Relaxed structures from a DFT study of C on O's site in HfO2 (Pca21)

They can include metastable forms and reference structures, such as a clean host or a free molecule. Learned potentials proposed many of the starting structures, and made any amorphous part.

A periodic cell (CHf32O63, charge +3, atomic moments summing to 0.7 μB), relaxed in r2SCAN:
96
Lattice="10.4923 0 0 5.2462 -10.0601 0 5.2462 0 -10.1175" pbc="T T T"
Hf 13.28 -6.187 -10.108
O 14.494 -9.85 -8.891
O 19.756 -9.843 -8.865
O 17.116 -5.209 -8.87
O 9.204 -4.758 -8.936
O 14.512 -4.813 -8.862
O 6.638 -0.188 -8.886
O 11.879 -0.172 -8.884
O 11.874 -5.186 -8.749
O 11.199 -7.891 -8.368
O 13.833 -2.119 -8.352
O 16.425 -7.882 -8.312
O 8.533 -7.191 -8.337
O 13.823 -7.203 -8.343
O 5.946 -2.835 -8.329
O 11.208 -2.817 -8.336
O 8.563 -2.139 -8.311
Hf 10.21 -6.191 -7.843
Hf 12.959 -8.91 -7.696
Hf 13.008 -3.749 -7.665
Hf 18.165 -8.892 -7.61
Hf 15.546 -6.195 -7.589
Hf 7.676 -3.831 -7.614
Hf 5.085 -1.139 -7.622
Hf 10.305 -1.142 -7.633
O 14.301 -9.801 -6.353
O 9.183 -4.885 -6.369
O 9.075 -9.862 -6.313
O 6.44 -5.186 -6.323
O 14.217 -4.867 -6.338
O 11.709 -0.197 -6.345
O 6.465 -0.145 -6.343
C 11.411 -6.664 -6.002
O 12.304 -7.737 -5.867
O 7.252 -7.856 -5.798
O 10.121 -7.161 -5.763
O 15.048 -7.201 -5.768
O 12.331 -3.016 -5.825
O 7.175 -2.839 -5.798
O 4.495 -2.188 -5.839
O 9.786 -2.097 -5.809
Hf 15.94 -8.876 -5.066
Hf 5.437 -3.809 -5.057
Hf 13.246 -1.229 -5.082
Hf 8.052 -1.142 -5.094
Hf 10.607 -9.086 -4.976
Hf 8.007 -6.133 -5.044
Hf 13.442 -6.153 -4.904
Hf 10.562 -3.692 -4.907
O 11.933 -5.114 -3.863
O 9.253 -9.961 -3.795
O 14.513 -9.836 -3.824
O 6.709 -5.203 -3.778
O 9.284 -4.861 -3.786
O 14.612 -4.851 -3.786
O 6.643 -0.201 -3.817
O 11.907 -0.18 -3.82
O 8.627 -7.256 -3.362
O 5.962 -7.871 -3.267
O 11.225 -7.879 -3.322
O 5.966 -2.848 -3.267
O 3.33 -2.217 -3.314
O 8.618 -2.196 -3.336
O 13.852 -7.185 -3.183
O 11.196 -2.786 -3.232
Hf 7.688 -8.876 -2.538
Hf 12.922 -8.878 -2.529
Hf 5.13 -6.201 -2.463
Hf 10.313 -6.224 -2.534
Hf 7.713 -3.817 -2.506
Hf 12.952 -3.837 -2.511
Hf 5.062 -1.212 -2.498
Hf 10.302 -1.103 -2.524
O 9.064 -9.872 -1.288
O 14.317 -9.833 -1.286
O 11.682 -5.208 -1.305
O 3.821 -4.835 -1.302
O 9.069 -4.838 -1.27
O 1.203 -0.169 -1.285
O 6.445 -0.166 -1.294
O 6.459 -5.182 -1.214
O 12.371 -7.863 -0.76
O 7.141 -7.846 -0.77
O 9.749 -7.2 -0.767
O 9.755 -2.15 -0.756
O 4.537 -7.146 -0.652
O 1.898 -2.854 -0.732
O 7.143 -2.809 -0.742
O 4.503 -2.171 -0.745
Hf 13.217 -6.161 -0.057
Hf 5.405 -8.868 -0.023
Hf 10.644 -8.871 -0.017
Hf 5.408 -3.802 -0.005
Hf 10.641 -3.835 -0.023
Hf 2.765 -1.17 -0.022
Hf 8.027 -1.124 -0.033

A periodic cell (CHf32O63, charge +2), relaxed in r2SCAN:
96
Lattice="10.4923 0 0 5.2462 -10.0601 0 5.2462 0 -10.1175" pbc="T T T"
Hf 10.648 -8.869 -10.08
Hf 15.904 -8.896 -10.105
Hf 13.229 -6.203 -10.055
Hf 10.633 -3.811 -10.056
Hf 13.264 -1.164 -10.105
O 14.502 -9.852 -8.876
O 17.131 -5.214 -8.926
O 14.525 -4.821 -8.875
O 11.894 -0.173 -8.857
O 19.766 -9.873 -8.842
O 9.271 -4.835 -8.82
O 6.649 -0.174 -8.839
O 11.899 -5.224 -8.684
O 5.93 -2.85 -8.361
O 16.467 -7.893 -8.314
O 11.175 -7.842 -8.296
O 8.591 -7.177 -8.277
O 13.83 -7.175 -8.277
O 11.236 -2.829 -8.291
O 8.582 -2.179 -8.346
O 13.81 -2.151 -8.294
Hf 18.194 -8.891 -7.584
Hf 12.923 -8.847 -7.598
Hf 15.605 -6.19 -7.631
Hf 13.036 -3.855 -7.617
Hf 7.664 -3.841 -7.617
Hf 5.082 -1.17 -7.59
Hf 10.303 -1.145 -7.639
Hf 10.262 -6.176 -7.511
O 14.43 -4.844 -6.366
O 9.101 -9.853 -6.315
O 14.319 -9.795 -6.341
O 6.47 -5.236 -6.335
O 8.981 -4.808 -6.277
O 11.747 -0.292 -6.315
O 6.441 -0.148 -6.316
O 9.713 -2.047 -5.866
O 7.183 -7.953 -5.766
O 12.382 -7.811 -5.806
O 15.132 -7.232 -5.809
O 7.109 -2.804 -5.834
O 4.446 -2.211 -5.809
O 9.784 -7.143 -5.742
C 11.845 -4.742 -5.65
O 12.292 -3.267 -5.672
Hf 15.924 -8.943 -5.057
Hf 10.656 -8.848 -5.051
Hf 13.487 -6.272 -5.085
Hf 5.437 -3.855 -5.066
Hf 7.988 -1.096 -5.095
Hf 7.979 -6.233 -5.043
Hf 13.332 -1.133 -5.028
Hf 10.22 -3.627 -4.829
O 11.899 -5.125 -4.204
O 9.252 -9.902 -3.828
O 14.489 -9.888 -3.794
O 6.622 -5.228 -3.764
O 14.541 -4.837 -3.786
O 6.641 -0.163 -3.784
O 11.877 -0.225 -3.777
O 9.171 -4.938 -3.695
O 8.643 -2.31 -3.425
O 8.519 -7.277 -3.252
O 5.956 -2.833 -3.26
O 3.32 -2.172 -3.26
O 5.905 -7.91 -3.246
O 11.176 -7.874 -3.243
O 13.806 -7.18 -3.219
O 11.177 -2.857 -3.151
Hf 12.962 -3.842 -2.551
Hf 7.637 -8.911 -2.499
Hf 12.925 -8.866 -2.509
Hf 5.07 -6.208 -2.49
Hf 7.64 -3.866 -2.483
Hf 5.068 -1.168 -2.514
Hf 10.289 -1.142 -2.493
Hf 10.19 -6.305 -2.45
O 11.678 -5.221 -1.449
O 9.053 -9.881 -1.283
O 14.291 -9.876 -1.26
O 3.804 -4.832 -1.254
O 6.439 -0.181 -1.261
O 6.41 -5.208 -1.179
O 9.021 -4.865 -1.224
O 1.168 -0.193 -1.238
O 7.136 -7.885 -0.705
O 12.378 -7.867 -0.72
O 4.515 -7.208 -0.708
O 9.728 -7.212 -0.681
O 1.922 -2.875 -0.736
O 7.137 -2.84 -0.716
O 4.531 -2.167 -0.721
O 9.736 -2.186 -0.742
Hf 10.657 -3.86 -0.071
Hf 13.294 -6.206 -0.009
Hf 2.77 -1.175 -0.001

A periodic cell (CHf32O63), relaxed in r2SCAN:
96
Lattice="10.4923 0 0 5.2462 -10.0601 0 5.2462 0 -10.1175" pbc="T T T"
Hf 15.928 -8.885 -10.101
Hf 10.672 -8.843 -10.058
Hf 18.562 -6.205 -10.069
Hf 8.042 -1.161 -10.103
Hf 13.283 -1.173 -10.096
O 14.551 -9.867 -8.861
O 11.93 -5.232 -8.926
O 14.566 -4.86 -8.887
O 19.8 -9.848 -8.835
O 17.181 -5.197 -8.831
O 9.323 -4.801 -8.802
O 6.682 -0.154 -8.828
O 11.936 -0.146 -8.848
O 11.272 -2.788 -8.404
O 16.476 -7.888 -8.289
O 11.218 -7.827 -8.267
O 8.614 -7.17 -8.27
O 13.849 -7.192 -8.316
O 5.958 -2.838 -8.306
O 8.592 -2.166 -8.314
O 13.844 -2.115 -8.298
Hf 13.013 -3.914 -7.738
Hf 18.231 -8.859 -7.591
Hf 12.95 -8.84 -7.571
Hf 15.597 -6.202 -7.575
Hf 7.703 -3.843 -7.576
Hf 5.088 -1.156 -7.577
Hf 10.346 -1.177 -7.617
Hf 10.405 -6.059 -7.464
O 14.434 -4.832 -6.369
O 9.115 -9.837 -6.305
O 14.35 -9.845 -6.325
O 6.473 -5.236 -6.311
O 8.987 -4.847 -6.26
O 11.762 -0.299 -6.298
O 6.468 -0.164 -6.304
C 11.792 -4.822 -6.233
O 7.169 -7.939 -5.77
O 12.403 -7.829 -5.772
O 15.041 -7.209 -5.771
O 12.345 -3.439 -5.756
O 7.127 -2.824 -5.788
O 4.46 -2.187 -5.79
O 9.785 -2.153 -5.831
O 9.807 -7.157 -5.726
Hf 15.907 -8.906 -5.061
Hf 13.301 -6.124 -5.058
Hf 5.418 -3.87 -5.072
Hf 8.041 -1.145 -5.068
Hf 10.691 -8.85 -5.043
Hf 8.003 -6.245 -5.029
Hf 13.35 -1.113 -5.01
Hf 10.436 -3.815 -4.917
O 9.269 -9.906 -3.824
O 14.527 -9.88 -3.788
O 6.623 -5.224 -3.802
O 14.513 -4.827 -3.793
O 6.672 -0.192 -3.785
O 11.903 -0.192 -3.772
O 11.865 -5.263 -3.688
O 9.203 -4.915 -3.724
O 5.938 -7.888 -3.258
O 5.951 -2.853 -3.253
O 3.326 -2.184 -3.269
O 8.621 -2.24 -3.331
O 11.176 -7.931 -3.208
O 8.57 -7.246 -3.227
O 13.806 -7.198 -3.216
O 11.203 -2.832 -3.201
Hf 7.671 -8.888 -2.5
Hf 12.948 -8.876 -2.505
Hf 5.051 -6.21 -2.529
Hf 10.338 -6.224 -2.494
Hf 7.673 -3.873 -2.521
Hf 12.921 -3.875 -2.521
Hf 5.081 -1.185 -2.511
Hf 10.315 -1.154 -2.493
O 9.068 -9.877 -1.278
O 14.307 -9.877 -1.25
O 6.449 -5.215 -1.29
O 9.08 -4.839 -1.257
O 6.444 -0.186 -1.253
O 11.7 -5.217 -1.215
O 3.827 -4.84 -1.244
O 1.186 -0.172 -1.232
O 7.166 -7.887 -0.715
O 12.428 -7.878 -0.691
O 4.551 -7.197 -0.712
O 9.803 -7.214 -0.704
O 1.924 -2.841 -0.713
O 7.173 -2.85 -0.743
O 4.536 -2.17 -0.733
O 9.777 -2.171 -0.718
Hf 8.064 -6.218 -0.022
Hf 5.417 -3.852 -0.01
Hf 10.685 -3.843 -0.002

A periodic cell (CHf32O63, charge +2), relaxed in r2SCAN:
96
Lattice="10.4923 0 0 5.2462 -10.0601 0 5.2462 0 -10.1175" pbc="T T T"
O 14.508 -9.871 -8.895
O 19.762 -9.859 -8.873
O 9.21 -4.771 -8.923
O 14.519 -4.826 -8.856
O 6.642 -0.207 -8.892
O 11.883 -0.189 -8.884
O 11.893 -5.196 -8.786
O 17.122 -5.217 -8.848
O 11.199 -7.918 -8.402
O 13.829 -7.22 -8.376
O 13.83 -2.139 -8.353
O 16.412 -7.9 -8.302
O 8.508 -7.212 -8.34
O 5.94 -2.843 -8.316
O 11.199 -2.839 -8.316
O 8.564 -2.151 -8.312
Hf 10.241 -6.24 -7.829
Hf 12.949 -8.906 -7.698
Hf 13.005 -3.78 -7.663
Hf 18.165 -8.899 -7.613
Hf 15.529 -6.215 -7.567
Hf 7.682 -3.845 -7.603
Hf 10.301 -1.158 -7.614
Hf 5.086 -1.146 -7.616
O 14.293 -9.828 -6.357
O 9.155 -4.853 -6.361
O 9.077 -9.859 -6.323
O 6.429 -5.192 -6.316
O 14.192 -4.9 -6.329
O 11.707 -0.205 -6.342
O 6.462 -0.131 -6.343
O 12.295 -7.69 -5.982
C 11.41 -6.497 -6.018
O 7.253 -7.861 -5.791
O 15.029 -7.217 -5.768
O 12.362 -3.012 -5.823
O 7.166 -2.838 -5.791
O 4.499 -2.192 -5.836
O 9.795 -2.126 -5.771
O 10.071 -7.094 -5.737
Hf 15.934 -8.872 -5.072
Hf 8.034 -6.142 -5.05
Hf 5.42 -3.83 -5.052
Hf 8.051 -1.155 -5.086
Hf 13.256 -1.216 -5.087
Hf 10.623 -9.006 -5.012
Hf 10.616 -3.771 -4.963
Hf 13.333 -6.184 -4.885
O 9.27 -9.923 -3.818
O 14.521 -9.833 -3.826
O 6.708 -5.2 -3.787
O 11.943 -5.086 -3.75
O 9.289 -4.84 -3.785
O 14.594 -4.836 -3.774
O 6.643 -0.175 -3.827
O 11.918 -0.171 -3.823
O 11.256 -7.84 -3.351
O 5.961 -7.868 -3.272
O 8.624 -7.23 -3.331
O 5.955 -2.845 -3.267
O 11.182 -2.784 -3.266
O 3.323 -2.181 -3.307
O 8.571 -2.149 -3.28
O 13.849 -7.192 -3.166
Hf 7.694 -8.867 -2.551
Hf 12.926 -8.882 -2.528
Hf 5.116 -6.195 -2.483
Hf 10.328 -6.2 -2.537
Hf 7.708 -3.816 -2.51
Hf 12.966 -3.812 -2.488
Hf 5.064 -1.19 -2.521
Hf 10.307 -1.119 -2.541
O 9.071 -9.867 -1.296
O 14.318 -9.838 -1.288
O 11.681 -5.204 -1.262
O 3.824 -4.836 -1.286
O 9.071 -4.835 -1.271
O 1.211 -0.176 -1.296
O 6.446 -0.171 -1.296
O 6.456 -5.185 -1.233
O 7.149 -7.858 -0.777
O 12.378 -7.873 -0.753
O 9.766 -7.2 -0.774
O 4.511 -2.177 -0.759
O 9.769 -2.152 -0.751
O 4.541 -7.154 -0.664
O 1.896 -2.845 -0.718
O 7.149 -2.826 -0.725
Hf 5.407 -8.879 -0.044
Hf 10.647 -8.869 -0.013
Hf 8.042 -6.199 -0.007
Hf 13.225 -6.17 -0.04
Hf 5.404 -3.82 0.001
Hf 10.645 -3.838 -0.002
Hf 2.781 -1.165 -0.025
Hf 8.035 -1.137 -0.035

A periodic cell (CHf64O127, charge -2), relaxed in r2SCAN:
192
Lattice="0 10.0601 10.1175 0 10.0601 -10.1175 -10.4923 10.0601 0" pbc="T T T"
O -1.197 10.238 -8.857
O -3.835 14.902 -8.857
O -6.452 15.284 -8.85
O -9.065 19.937 -8.844
O -1.954 12.893 -8.349
O -7.162 17.95 -8.3
Hf -0.171 8.891 -7.582
Hf -2.792 11.241 -7.585
Hf -5.419 13.917 -7.586
Hf -8.037 16.268 -7.58
O -1.425 10.225 -6.334
O -4.065 14.907 -6.326
O -1.484 15.246 -6.321
O -6.668 15.279 -6.326
O -9.29 19.908 -6.321
O -0.709 7.882 -5.78
O -3.351 12.232 -5.787
O -5.956 12.919 -5.775
O -0.76 12.851 -5.779
O -8.571 17.261 -5.772
O -3.342 17.271 -5.781
O -5.955 17.942 -5.782
O -8.541 22.211 -5.711
Hf -2.453 8.887 -5.057
Hf -5.073 11.232 -5.061
Hf -7.695 13.919 -5.059
Hf -2.447 13.9 -5.051
Hf -10.319 16.265 -5.062
Hf -5.072 16.267 -5.058
Hf -7.698 18.953 -5.057
Hf -10.309 21.297 -5.051
O -1.209 5.217 -3.803
O -3.83 9.875 -3.795
O -1.211 10.241 -3.795
O -6.443 10.273 -3.778
O -9.077 14.906 -3.817
O -3.831 14.905 -3.796
O -6.449 15.278 -3.803
O -1.206 15.256 -3.79
O -9.074 19.915 -3.782
O -3.827 19.932 -3.799
O -6.45 20.308 -3.799
O -9.063 24.96 -3.69
O -1.92 7.882 -3.253
O -4.533 12.24 -3.254
O -9.79 17.264 -3.26
O -7.153 17.944 -3.261
O -7.166 12.926 -3.247
O -1.915 12.913 -3.228
O -4.534 17.265 -3.247
O -1.909 17.944 -3.25
O -9.798 22.282 -3.228
O -7.16 22.971 -3.188
Hf -0.175 3.859 -2.536
Hf -2.802 6.203 -2.524
Hf -5.419 8.889 -2.524
Hf -0.171 8.887 -2.526
Hf -8.041 11.242 -2.521
Hf -2.793 11.234 -2.525
Hf -5.413 13.919 -2.534
Hf -0.157 13.926 -2.517
Hf -8.042 16.265 -2.543
Hf -2.786 16.259 -2.534
Hf -5.419 18.948 -2.528
Hf -8.042 21.298 -2.519
O -1.419 5.21 -1.278
O -4.042 9.877 -1.263
O -6.663 10.252 -1.259
O -1.418 10.253 -1.264
O -9.282 14.91 -1.316
O -4.035 14.903 -1.268
O -6.656 15.283 -1.28
O -1.413 15.283 -1.261
O -9.3 19.936 -1.259
O -4.041 19.933 -1.27
O -6.666 20.298 -1.262
O -9.288 24.968 -1.218
O -8.57 17.277 -0.764
O -0.7 2.858 -0.731
O -3.329 7.206 -0.717
O -5.95 7.889 -0.716
O -0.716 7.889 -0.737
O -8.572 12.239 -0.723
O -3.321 12.235 -0.717
O -5.938 12.91 -0.742
O -0.7 12.921 -0.701
O -3.32 17.264 -0.722
O -5.941 17.943 -0.724
O -0.7 17.952 -0.712
O -8.573 22.294 -0.706
O -3.334 22.297 -0.734
O -5.948 22.983 -0.697
O -8.565 27.327 -0.68
Hf -2.446 3.849 0.011
Hf -5.072 6.202 0.002
Hf -7.691 8.898 0.016
Hf -2.443 8.885 0.006
Hf -5.07 11.239 0.008
Hf -10.313 11.25 0.023
Hf -7.686 13.925 -0.009
Hf -2.441 13.914 0.002
Hf -10.311 16.262 -0.016
Hf -5.072 16.264 0.006
Hf -7.69 18.925 0.035
Hf -2.449 18.95 0.002
Hf -10.316 21.291 0.009
Hf -5.074 21.295 0.005
Hf -7.698 23.978 0.01
Hf -10.316 26.333 0.017
O -9.083 14.92 1.162
O -6.437 15.245 1.243
O -1.217 5.25 1.256
O -3.821 9.875 1.263
O -6.437 10.242 1.265
O -1.196 10.242 1.268
O -3.815 14.91 1.257
O -1.199 15.276 1.265
O -3.822 19.938 1.259
O -9.061 19.96 1.261
O -6.445 20.331 1.268
O -9.07 24.969 1.28
O -9.763 17.312 1.726
O -4.544 7.204 1.807
O -1.925 7.893 1.806
O -9.777 12.227 1.821
O -4.524 12.237 1.802
O -7.145 12.901 1.78
O -1.913 12.919 1.815
O -4.528 17.261 1.811
O -1.911 17.942 1.803
O -7.139 17.972 1.811
O -9.785 22.305 1.812
O -4.556 22.291 1.814
O -7.173 22.992 1.822
O -9.787 27.323 1.826
Hf -2.79 6.198 2.53
Hf -5.413 8.886 2.535
Hf -0.159 8.864 2.543
Hf -2.789 11.232 2.534
Hf -5.409 13.924 2.533
Hf -0.165 13.92 2.533
Hf -2.785 16.262 2.529
Hf -5.434 18.936 2.533
Hf -8.041 21.3 2.533
Hf -0.13 3.906 2.565
Hf -8.044 11.258 2.558
Hf -8.094 16.186 2.588
O -4.04 9.879 3.789
O -6.654 10.233 3.789
O -1.42 10.258 3.8
C -9.236 14.878 3.812
O -3.993 14.886 3.788
O -6.541 15.34 3.783
O -1.401 15.283 3.79
O -4.04 19.932 3.797
O -9.297 19.973 3.786
O -6.661 20.326 3.796
O -9.284 24.966 3.79
O -0.727 7.873 4.301
O -3.326 12.233 4.34
O -5.958 12.911 4.303
O -0.704 12.924 4.338
O -3.321 17.261 4.332
O -8.595 17.378 4.315
O -8.578 22.308 4.342
O -5.925 17.982 4.372
Hf -7.733 13.974 5.024
Hf -10.274 16.217 5.046
Hf -2.434 8.876 5.057
Hf -5.08 11.246 5.056
Hf -2.449 13.921 5.055
Hf -5.065 16.262 5.051
Hf -7.69 18.966 5.067
Hf -10.323 21.3 5.062
O -1.2 10.245 6.322
O -3.832 14.906 6.317
O -6.457 15.296 6.325
O -9.073 19.949 6.324
O -4.541 12.239 6.86
O -1.919 12.911 6.859
O -9.757 17.281 6.916
O -4.538 17.269 6.88
O -7.157 17.966 6.88
O -9.784 22.301 6.868
Hf -0.164 8.884 7.597
Hf -2.8 11.232 7.587
Hf -5.441 13.914 7.588
Hf -8.038 16.281 7.615
O -4.047 14.91 8.847
O -1.422 10.251 8.852
O -6.661 15.279 8.864
O -9.285 19.939 8.86

A periodic cell (CHf64O127), relaxed in r2SCAN:
192
Lattice="0 10.0601 10.1175 0 10.0601 -10.1175 -10.4923 10.0601 0" pbc="T T T"
O -1.205 10.245 -8.853
O -6.46 15.286 -8.86
O -3.841 14.91 -8.848
O -9.073 19.933 -8.848
O -1.935 12.917 -8.274
O -7.166 17.95 -8.308
Hf -0.168 8.876 -7.591
Hf -2.801 11.234 -7.572
Hf -5.428 13.926 -7.583
Hf -8.05 16.264 -7.612
O -1.418 10.235 -6.328
O -4.069 14.914 -6.32
O -6.675 15.29 -6.33
O -9.285 19.893 -6.326
O -0.713 7.878 -5.779
O -3.361 12.237 -5.777
O -5.968 12.93 -5.776
O -8.58 17.259 -5.79
O -3.34 17.284 -5.77
O -5.959 17.948 -5.774
O -0.762 12.872 -5.725
O -8.503 22.168 -5.698
Hf -2.448 8.896 -5.053
Hf -5.086 11.247 -5.055
Hf -7.698 13.934 -5.051
Hf -2.495 13.92 -5.052
Hf -10.319 16.266 -5.055
Hf -5.085 16.271 -5.051
Hf -7.705 18.942 -5.057
Hf -10.305 21.278 -5.052
O -1.215 5.224 -3.787
O -3.843 9.871 -3.791
O -1.214 10.244 -3.795
O -6.46 10.278 -3.782
O -9.089 14.904 -3.778
O -3.86 14.905 -3.785
O -6.466 15.288 -3.79
O -1.259 15.277 -3.774
O -9.085 19.909 -3.782
O -3.831 19.94 -3.779
O -6.457 20.309 -3.787
O -1.883 17.922 -3.299
O -1.926 7.889 -3.239
O -4.561 12.233 -3.235
O -7.177 12.929 -3.239
O -1.971 12.909 -3.239
O -9.795 17.263 -3.244
O -4.541 17.278 -3.24
O -7.168 17.943 -3.24
O -9.805 22.271 -3.223
O -7.17 22.994 -3.216
Hf -0.254 13.86 -2.557
Hf -0.18 3.872 -2.496
Hf -2.797 6.203 -2.512
Hf -5.417 8.904 -2.522
Hf -0.176 8.885 -2.518
Hf -2.816 11.217 -2.519
Hf -8.051 11.255 -2.502
Hf -5.44 13.92 -2.512
Hf -8.055 16.273 -2.505
Hf -2.814 16.269 -2.528
Hf -5.433 18.951 -2.508
Hf -8.051 21.287 -2.526
O -9.27 24.969 -1.489
O -4.046 9.881 -1.261
O -1.421 10.248 -1.266
O -6.667 10.257 -1.257
O -4.05 14.912 -1.257
O -6.678 15.282 -1.258
O -1.423 15.275 -1.263
O -9.293 19.937 -1.256
O -4.047 19.942 -1.258
O -6.675 20.308 -1.253
O -1.422 5.219 -1.246
O -9.293 14.905 -1.195
O -0.71 2.852 -0.702
O -3.331 7.211 -0.713
O -5.952 7.898 -0.716
O -0.706 7.886 -0.702
O -8.571 12.243 -0.683
O -3.334 12.24 -0.721
O -5.969 12.93 -0.694
O -0.714 12.928 -0.739
O -8.582 17.272 -0.705
O -3.33 17.276 -0.724
O -0.705 17.942 -0.725
O -5.959 17.954 -0.703
O -8.576 22.302 -0.719
O -3.326 22.298 -0.703
O -5.939 22.985 -0.716
O -8.552 27.308 -0.737
Hf -10.32 26.311 -0.057
Hf -2.436 3.857 0.042
Hf -5.074 6.215 0.004
Hf -7.696 8.897 0.007
Hf -2.456 8.891 0.01
Hf -5.078 11.244 0.009
Hf -10.312 11.25 0.039
Hf -2.46 13.924 0.002
Hf -5.086 16.273 0.012
Hf -7.7 18.937 0.041
Hf -2.456 18.953 0.012
Hf -10.315 21.304 -0.007
Hf -5.075 21.293 0.02
Hf -7.674 23.968 -0.022
Hf -7.703 13.941 0.063
Hf -10.323 16.284 0.068
O -1.197 15.293 1.249
O -9.085 24.967 1.169
O -1.216 5.234 1.298
O -3.836 9.879 1.268
O -6.455 10.251 1.267
O -1.213 10.276 1.252
O -3.816 14.921 1.261
O -6.436 15.265 1.255
O -3.831 19.938 1.268
O -9.081 19.961 1.265
O -6.454 20.311 1.275
O -9.076 14.916 1.41
O -4.549 7.208 1.809
O -1.923 7.907 1.806
O -4.518 12.249 1.785
O -1.917 12.937 1.808
O -9.787 17.303 1.836
O -4.537 17.264 1.82
O -1.92 17.956 1.811
O -9.791 22.312 1.802
O -4.553 22.299 1.817
O -7.171 22.993 1.793
O -9.788 27.319 1.77
O -9.785 12.229 1.862
O -7.151 12.924 1.859
O -7.17 17.956 1.861
Hf -2.81 6.22 2.532
Hf -5.424 8.889 2.532
Hf -0.176 8.937 2.516
Hf -2.792 11.252 2.526
Hf -5.368 13.947 2.496
Hf -0.175 13.93 2.518
Hf -2.776 16.273 2.534
Hf -5.429 18.94 2.546
Hf -8.047 21.321 2.536
Hf -0.168 3.864 2.636
Hf -8.039 11.229 2.552
Hf -8.081 16.272 2.709
O -1.495 5.232 3.82
O -4.03 9.871 3.793
O -6.643 10.226 3.793
O -1.415 10.306 3.787
O -3.981 14.889 3.791
O -6.526 15.304 3.782
O -1.396 15.293 3.792
O -4.045 19.933 3.804
O -9.294 19.983 3.791
O -6.66 20.34 3.795
O -9.28 24.971 3.762
C -9.27 14.82 4.122
O -0.754 7.986 4.287
O -5.853 12.872 4.281
O -0.696 12.947 4.34
O -3.331 17.271 4.339
O -8.581 22.316 4.347
O -3.298 12.218 4.358
O -8.63 17.379 4.393
O -5.963 17.965 4.371
Hf -2.471 8.929 5.046
Hf -7.518 13.821 4.989
Hf -5.047 11.201 5.075
Hf -2.443 13.92 5.062
Hf -5.045 16.275 5.055
Hf -10.478 16.399 5.079
Hf -7.697 19.014 5.067
Hf -10.333 21.321 5.07
O -9.229 14.796 5.742
O -1.216 10.254 6.325
O -3.844 14.909 6.324
O -6.493 15.288 6.317
O -9.094 19.94 6.338
O -4.543 12.243 6.876
O -1.914 12.927 6.882
O -9.787 17.214 6.913
O -4.555 17.265 6.885
O -7.172 17.998 6.891
O -9.795 22.305 6.892
Hf -0.178 8.9 7.602
Hf -2.796 11.253 7.61
Hf -5.41 13.93 7.603
Hf -7.999 16.324 7.575
O -1.418 10.236 8.849
O -6.655 15.297 8.848
O -4.04 14.909 8.861
O -9.291 19.939 8.867
